Relaxed structures: Hf4ZrTiN6

In Hf4ZrTiN6, one N atom in 12 (next to 6 Hf) was replaced by B, C or Cl. All runs used one cell of 24 atoms, in which the atoms and the lattice relaxed.

Hf4ZrTiN6 (P-1), relaxed in r2SCAN:
{"group": "P-1", "cell": {"a": 3.184, "b": 5.513, "c": 8.4, "alpha": 109.11, "beta": 100.92, "gamma": 90.02}, "sites": [["Hf", "2i", 0.165, 0.334, 0.3299], ["Hf", "2i", 0.3358, 0.1714, 0.6716], ["N", "2i", 0.0844, 0.9115, 0.1689], ["N", "2i", 0.2503, 0.7499, 0.5007], ["N", "2i", 0.4176, 0.5781, 0.8354], ["Ti", "1c", 0, 0.5, 0], ["Zr", "1d", 0.5, 0, 0]]}

Hf4ZrTiN6 (P-1), relaxed in PBEsol:
{"group": "P-1", "cell": {"a": 3.164, "b": 5.478, "c": 8.35, "alpha": 70.89, "beta": 79.08, "gamma": 89.98}, "sites": [["Hf", "2i", 0.1648, 0.3337, 0.6703], ["Hf", "2i", 0.3355, 0.1709, 0.3291], ["N", "2i", 0.0837, 0.9098, 0.8327], ["N", "2i", 0.2504, 0.7495, 0.4992], ["N", "2i", 0.4186, 0.5782, 0.1629], ["Ti", "1c", 0, 0.5, 0], ["Zr", "1d", 0.5, 0, 0]]}

B substituting for N (next to 6 Hf) in Hf4ZrTiN6 (P-1), 1 in 12, relaxed in r2SCAN:
24
Lattice="0.0014 6.4075 0.0005 1.8484 -3.2037 -5.2281 -8.2839 -1.6037 0.0131" pbc="T T T"
Hf -0.892 -3.196 -5.207
Hf -0.895 -0.007 -5.209
N -2.757 -3.205 -3.924
N -5.554 -1.602 -3.885
N 0.018 -1.599 -3.861
N -2.756 -0.001 -3.923
N -5.522 1.6 -3.896
N 0.046 1.597 -3.871
Hf -1.793 -1.604 -2.609
Hf -4.639 0.006 -2.604
Ti 0.919 -0.013 -2.597
Ti -7.342 1.614 -2.588
Hf -1.799 1.603 -2.599
Hf -4.638 3.194 -2.606
N -6.46 -0.019 -1.331
N -0.907 -0.016 -1.349
B -3.674 1.601 -1.295
N -6.452 3.22 -1.327
N -0.902 3.219 -1.343
N -3.678 4.805 -1.292
Hf -5.541 1.599 -0.018
Zr -0.013 1.597 -0.009
Hf -5.545 4.806 -0.013
Zr 0.003 4.81 -0.007

B substituting for N (next to 6 Hf) in Hf4ZrTiN6 (P-1), 1 in 12, relaxed in PBEsol:
24
Lattice="0.0011 6.3668 0.0004 1.8369 -3.1834 -5.1954 -8.232 -1.5932 0.0129" pbc="T T T"
Hf -0.882 -3.184 -5.168
Hf -0.883 0.001 -5.17
N -2.74 -3.184 -3.899
N -5.53 -1.592 -3.86
N -2.74 -0.001 -3.899
N -5.498 1.59 -3.866
N 0.026 -1.589 -3.833
N 0.055 1.588 -3.838
Ti -7.317 -1.602 -2.571
Hf -1.789 -1.594 -2.594
Hf -4.609 -0.002 -2.593
Ti -7.3 1.599 -2.576
Hf -1.784 1.594 -2.59
Hf -4.609 3.182 -2.596
N -6.426 -0.015 -1.331
N -0.894 -0.013 -1.34
B -3.651 1.591 -1.285
N -6.418 3.196 -1.328
N -0.888 3.195 -1.335
N -3.655 4.774 -1.283
Hf -5.516 1.588 -0.011
Zr -0.012 1.586 -0.009
Hf -5.509 4.776 -0.01
Zr 0.004 4.78 -0.008

C substituting for N (next to 6 Hf) in Hf4ZrTiN6 (P-1), 1 in 12, relaxed in r2SCAN:
24
Lattice="0.0013 6.3852 0.0006 1.8424 -3.1927 -5.2112 -8.2618 -1.598 0.0113" pbc="T T T"
Hf -0.894 -3.178 -5.198
Hf -0.897 -0.015 -5.199
N -2.752 -3.194 -3.912
N -5.516 -1.597 -3.866
N 0.013 -1.595 -3.859
N -2.75 0 -3.91
N -5.503 1.595 -3.872
N 0.023 1.593 -3.865
Hf -1.788 -1.597 -2.599
Hf -4.621 0.012 -2.591
Ti 0.916 -0.011 -2.594
Ti -7.324 1.605 -2.584
Hf -1.805 1.596 -2.585
Hf -4.621 3.177 -2.591
N -6.435 -0.009 -1.33
N -0.913 -0.008 -1.341
C -3.667 1.595 -1.292
N -6.431 3.199 -1.327
N -0.91 3.201 -1.339
N -3.667 4.788 -1.289
Hf -5.517 1.596 -0.025
Zr -0.008 1.594 -0.005
Hf -5.533 4.786 -0.016
Zr 0.001 4.791 -0.002

C substituting for N (next to 6 Hf) in Hf4ZrTiN6 (P-1), 1 in 12, relaxed in PBEsol:
24
Lattice="0.001 6.3454 0.0005 1.8309 -3.1728 -5.1789 -8.2102 -1.5877 0.011" pbc="T T T"
Hf -0.886 -3.163 -5.162
Hf -0.888 -0.01 -5.163
N -2.735 -3.173 -3.888
N -2.734 0 -3.887
N -5.494 -1.587 -3.842
N 0.022 -1.586 -3.83
N -5.481 1.585 -3.845
N 0.035 1.584 -3.832
Hf -1.783 -1.587 -2.584
Hf -4.589 0.008 -2.577
Ti 0.912 -0.005 -2.582
Ti -7.282 1.589 -2.571
Hf -1.795 1.587 -2.574
Hf -4.589 3.161 -2.577
N -6.404 -0.007 -1.33
N -0.897 -0.006 -1.333
C -3.643 1.585 -1.282
N -6.4 3.177 -1.328
N -0.894 3.178 -1.331
N -3.644 4.758 -1.281
Hf -5.488 1.585 -0.021
Zr -0.007 1.584 -0.004
Hf -5.498 4.758 -0.014
Zr 0.001 4.761 -0.003

Cl substituting for N (next to 6 Hf) in Hf4ZrTiN6 (P-1), 1 in 12, relaxed in r2SCAN:
24
Lattice="-0.0055 6.4574 0.0002 1.8659 -3.2305 -5.2642 -8.3719 -1.6072 0.0037" pbc="T T T"
Hf -3.697 1.618 -5.254
Hf -3.923 -1.618 -5.156
Hf -0.817 -3.386 -5.107
Hf -0.809 0.182 -5.108
N -5.737 -1.613 -3.96
N -2.798 -3.22 -3.943
N -0.024 -1.602 -3.929
N -2.793 0 -3.944
N -5.561 1.617 -3.906
N 0.184 1.602 -3.823
Hf -4.793 -0.142 -2.75
Hf -1.65 1.63 -2.751
Ti 0.901 3.218 -2.676
Hf -4.786 3.363 -2.75
Ti -7.397 -1.627 -2.629
Hf -1.85 -1.612 -2.638
N -0.946 0.01 -1.372
N -6.507 3.235 -1.351
N -0.957 3.227 -1.358
N -3.729 -1.61 -1.319
N -6.497 -0.001 -1.336
Cl -3.705 1.616 -1.288
Zr -0.011 1.608 -0.006
Zr 0.007 4.862 -0.035

Cl substituting for N (next to 6 Hf) in Hf4ZrTiN6 (P-1), 1 in 12, relaxed in PBEsol:
24
Lattice="-0.0032 6.41 -0.0001 1.8534 -3.2058 -5.2307 -8.3104 -1.5983 0.0078" pbc="T T T"
Hf -0.814 -3.346 -5.085
Hf -3.873 -1.604 -5.14
Hf -0.804 0.152 -5.082
N -2.775 -3.202 -3.92
N -5.677 -1.604 -3.921
N -0.003 -1.601 -3.888
N -2.772 0.001 -3.919
N -5.535 1.607 -3.883
N 0.169 1.604 -3.81
Hf -4.747 -0.124 -2.719
Hf -1.652 1.61 -2.719
Hf -4.737 3.325 -2.718
Ti -7.374 -1.613 -2.605
Hf -1.837 -1.601 -2.619
Ti 0.912 3.207 -2.634
N -0.927 0.004 -1.357
N -6.468 3.21 -1.351
N -0.933 3.205 -1.35
N -3.695 -1.6 -1.303
N -6.465 -0.003 -1.334
Cl -3.673 1.604 -1.28
Zr -0.009 1.595 -0.013
Zr -8.297 3.223 -0.029
Hf -5.532 4.809 0.003
